Crystal record: HfTi3N4Cl4 (Cmm2)

The starting structure is that of TiNCl (Pmmn), with 1/4 of the Ti replaced by Hf in one ordered arrangement.

How was it computed?
We optimised the atoms and lattice with plane-wave PBE+D3(BJ) in VASP, keeping the symmetry. For comparison we relaxed it with the machine-learned potential PET-OMAD-S+D3(BJ).

Computing times, on virtual CPUs of a shared server
Method | k-points | One run
PBE+D3(BJ) (VASP) | 5×5×3 | 4.1 min on 2 CPUs
PET-OMAD-S+D3(BJ) | n/a | under 1 s on 1 CPU
One run is the wall time to compute the 12-atom cell from scratch, at fixed geometry with those k-points, plus any analysis of its bands, orbitals and charges, which differs between methods.

Where are the atoms?
data_HfTi3N4Cl4
_symmetry_space_group_name_H-M 'Cmm2'
_symmetry_Int_Tables_number 35
_cell_length_a 6.618
_cell_length_b 7.957
_cell_length_c 7.83
_cell_angle_alpha 90
_cell_angle_beta 90
_cell_angle_gamma 90
loop_
_atom_site_label
_atom_site_fract_x
_atom_site_fract_y
_atom_site_fract_z
N1 0 0.2468 0.9566
N2 0.245 0 0.053
Cl1 0.2376 0 0.6572
Cl2 0 0.2551 0.3342
Ti1 0.25 0.25 0.1015
Ti2 0 0 0.9106
Hf1 0 0.5 0.8846

Hf has 2 Cl at 2.49 and 4 N at 2.09 to 2.14 Å; Ti has 2 Cl at 2.46 to 2.53 and 4 N at 1.97 to 2.03 Å.

What does the calculation predict?
Property | PBE+D3(BJ) | PET-OMAD-S+D3(BJ)
Band gap (eV) | 0.81 | n/a
Formation energy (eV/atom) | −1.697 | −1.762
Volume per atom (Å³) | 17.18 | 16.19
Bulk modulus (GPa) | n/a | 55

In PBE+D3(BJ) the gap is direct; the valence edge is mainly N p; the conduction edge is mainly Ti d.

What is known of its stability?
At 0 K, PET-OMAD-S+D3(BJ) finds no imaginary vibration in a supercell of 48 atoms.